Relaxed structures: BeTe

In BeTe, a fraction x of the Te atoms was replaced by Se. Every composition used one cell of 8 atoms with 4 of these sites, and the atoms and the lattice relaxed.

Be2TeSe (P-4m2), relaxed in PBEsol (Quantum ESPRESSO):
{"group": "P-4m2", "cell": {"a": 3.804, "c": 5.362}, "sites": [["Be", "2g", 0, 0.5, 0.2711], ["Se", "1c", 0.5, 0.5, 0.5], ["Te", "1a", 0, 0, 0]]}

Be4TeSe3 (P-43m), relaxed in PBEsol (Quantum ESPRESSO):
{"group": "P-43m", "cell": {"a": 5.254}, "sites": [["Be", "4e", 0.2602, 0.2602, 0.7398], ["Se", "3c", 0, 0.5, 0.5], ["Te", "1a", 0, 0, 0]]}
